Hf2Sn3S9Se (Cm)

The starting structure is that of SnS2 (P-3m1), with 2/5 of the Sn replaced by Hf and 1/10 of the S replaced by Se in one ordered arrangement.

How was it computed?
VASP relaxed the cell in r2SCAN+D3(BJ), with PBE PAW potentials (S, Se, Sn_d, Hf_pv), a 450 eV cutoff, Gaussian smearing of 0.02 eV. That geometry also served for the hybrid HSE06+D3(BJ) (VASP).

Computing times, on virtual CPUs of a shared Intel Xeon server
Method | k-points | One run
r2SCAN+D3(BJ) (VASP) | 7×7×2 | not given
r2SCAN+D3(BJ) (GPAW) | 7×7×2 | 17 min on 8 CPUs
TASK (VASP) | 7×7×2 | not given
HSEsol (VASP) | 4×4×1 | not given
HSE06+D3(BJ) (VASP) | 4×4×1 | not given
One run is the wall time to compute the 15-atom cell from scratch, at fixed geometry with those k-points, plus any analysis of its bands, orbitals and charges, which differs between methods.

The formation energy's elemental references include the S8 molecule.

What does the calculation predict?
Method | Band gap (eV) | Formation energy (eV/atom) | Volume per atom (Å³) | Harmonic-mean electron mass (m_e)
r2SCAN+D3(BJ) | 1.13 | −1.057 | 23.12 | 0.569
HSE06+D3(BJ) | 1.62 | n/a | n/a | n/a

In r2SCAN+D3(BJ) the gap is indirect; the valence edge is mainly S p and Se p; the conduction edge is mainly Sn s, S p and Hf d. Local-orbital LDA in the program GPAW disagrees on the band gap, giving 0.62 eV. Rev-vdW-DF2 in the program VASP disagrees on the band gap, giving 0.64 eV.

What is known of its stability?
At 0 K, the machine-learned potential PET-MAD-S 1.6+D3(BJ) finds no imaginary vibration in a supercell of 60 atoms.

Where are the atoms?
data_Hf2Sn3S9Se
_symmetry_space_group_name_H-M 'Cm'
_symmetry_Int_Tables_number 8
_cell_length_a 13.507
_cell_length_b 3.656
_cell_length_c 14.06
_cell_angle_alpha 90
_cell_angle_beta 92.45
_cell_angle_gamma 90
loop_
_atom_site_label
_atom_site_fract_x
_atom_site_fract_y
_atom_site_fract_z
S1 0.9736 0 0.8173
S2 0.5699 0 0.6218
S3 0.8312 0 0.5797
S4 0.1675 0 0.4176
S5 0.4302 0 0.3809
S6 0.7684 0 0.2165
S7 0.0296 0 0.1784
S8 0.3671 0 0.0159
S9 0.6246 0 0.9834
Se1 0.2429 0 0.7892
Sn1 0.1998 0 0.5997
Sn2 0.7987 0 0.3988
Sn3 0.4001 0 0.1997
Hf1 0.9951 0 0.9966
Hf2 0.6014 0 0.8045